Relaxed structures: B6P

Films of B6P were cut with (0001) or (10-11) faces. Each has the bulk's composition, and bare surfaces. The in-plane lattice was held at the bulk's, and all atoms relaxed.

The (0001) surface of B6P (R-3m), 7.9 Å film, relaxed in r2SCAN (VASP):
28
Lattice="5.9757 0 0 -2.9879 5.1751 0 0 0 19.7339" pbc="T T F"
B 0 2.535 6.669
B -0.793 3.908 6.669
B 0.793 3.908 6.669
P 2.988 1.725 6.849
B -1.469 2.602 7.575
B 1.469 2.602 7.575
B 0 5.146 7.575
B 0 1.806 8.235
B -1.424 4.272 8.235
B 1.424 4.272 8.235
P 0 0 8.764
B -0.931 2.913 9.282
B 0.931 2.913 9.282
B 0 4.525 9.282
B 2.988 0.65 10.452
B 2.057 2.262 10.452
B 3.918 2.262 10.452
P 0 0 10.97
B 1.564 0.903 11.499
B 4.411 0.903 11.499
B 2.988 3.369 11.499
B 2.988 0.029 12.159
B 1.519 2.573 12.159
B 4.457 2.573 12.159
P 0 3.45 12.885
B 2.195 1.267 13.065
B 3.78 1.267 13.065
B 2.988 2.64 13.065

The (0001) surface of B6P (R-3m), 7.9 Å film, relaxed in LDA (CP2K):
28
Lattice="5.9251 0 0 -2.9625 5.1313 0 0 0 19.7339" pbc="T T F"
B 0 2.512 6.699
B -0.787 3.875 6.699
B 0.787 3.875 6.699
P 2.963 1.71 6.87
B -1.453 2.582 7.601
B 1.453 2.582 7.601
B 0 5.099 7.601
B 0 1.796 8.254
B -1.407 4.233 8.254
B 1.407 4.233 8.254
P 0 0 8.77
B -0.919 2.89 9.289
B 0.919 2.89 9.289
B 0 4.482 9.289
B 2.963 0.649 10.445
B 2.043 2.241 10.445
B 3.882 2.241 10.445
P 0 0 10.964
B 1.556 0.898 11.48
B 4.369 0.898 11.48
B 2.963 3.335 11.48
B 2.963 0.033 12.133
B 1.51 2.549 12.133
B 4.415 2.549 12.133
P 0 3.421 12.864
B 2.175 1.256 13.035
B 3.75 1.256 13.035
B 2.963 2.619 13.035

The (10-11) surface of B6P (R-3m), 9.5 Å film, relaxed in r2SCAN (VASP):
28
Lattice="5.2393 -0.0017 0 -1.8298 4.9093 0 0 0 21.6057" pbc="T T F"
P 3.529 1.187 6.303
B -0.693 4.119 7.128
B 0.69 3.159 7.158
B -0.837 2.426 7.509
B 0.844 4.846 7.509
B 1.15 0.389 8.403
B 3.446 3.694 8.403
B 0.677 2.03 8.48
B 1.743 3.565 8.48
B -0.821 2.488 9.305
B 0.791 4.809 9.305
B -0.781 4.181 9.779
B 0.677 3.168 9.97
P 3.604 1.134 10.36
P -1.778 4.873 11.245
B 1.149 2.84 11.636
B 2.607 1.827 11.827
B 1.035 1.199 12.3
B 2.647 3.519 12.3
B 0.083 2.442 13.126
B 1.15 3.978 13.126
B 2.506 0.709 13.203
B 3.619 2.312 13.203
B 0.982 1.162 14.097
B 2.663 3.582 14.097
B 1.136 2.849 14.448
B 2.519 1.888 14.478
P -1.702 4.821 15.303

The (10-11) surface of B6P (R-3m), 9.5 Å film, relaxed in PBE (GPAW):
28
Lattice="5.2493 0.0018 0 -1.8301 4.92 0 0 0 21.6057" pbc="T T F"
P 3.541 1.189 6.287
B 0.693 3.167 7.145
B -0.687 4.126 7.112
B -0.833 2.434 7.505
B 0.848 4.853 7.505
B 1.153 0.388 8.394
B 3.458 3.706 8.394
B 0.681 2.035 8.472
B 1.75 3.573 8.472
B -0.818 2.496 9.299
B 0.795 4.818 9.299
B -0.777 4.188 9.772
B 0.683 3.174 9.966
P 3.609 1.142 10.357
P -1.775 4.882 11.248
B 1.151 2.849 11.64
B 2.611 1.835 11.834
B 1.039 1.206 12.306
B 2.652 3.528 12.306
B 0.084 2.45 13.133
B 1.152 3.988 13.133
B 2.511 0.715 13.212
B 3.625 2.319 13.212
B 0.986 1.17 14.101
B 2.667 3.589 14.101
B 2.521 1.897 14.494
B 1.141 2.856 14.46
P -1.707 4.834 15.319

The (10-11) surface of B6P (R-3m), 9.5 Å film, relaxed in LDA (CP2K):
28
Lattice="5.1864 0.0042 0 -1.8058 4.8618 0 0 0 21.6057" pbc="T T F"
P 3.504 1.173 6.348
B -0.676 4.077 7.146
B 0.692 3.126 7.183
B -0.816 2.407 7.55
B 0.84 4.791 7.55
B 1.14 0.377 8.423
B 3.425 3.667 8.423
B 0.677 2.013 8.501
B 1.73 3.529 8.501
B -0.805 2.466 9.319
B 0.788 4.76 9.319
B -0.764 4.138 9.786
B 0.677 3.137 9.974
P 3.566 1.13 10.362
P -1.751 4.824 11.244
B 1.137 2.817 11.632
B 2.579 1.816 11.82
B 1.026 1.194 12.287
B 2.619 3.487 12.287
B 0.084 2.425 13.104
B 1.138 3.941 13.104
B 2.481 0.716 13.183
B 3.576 2.292 13.183
B 0.975 1.163 14.056
B 2.631 3.547 14.056
B 1.123 2.827 14.423
B 2.491 1.877 14.459
P -1.689 4.781 15.258
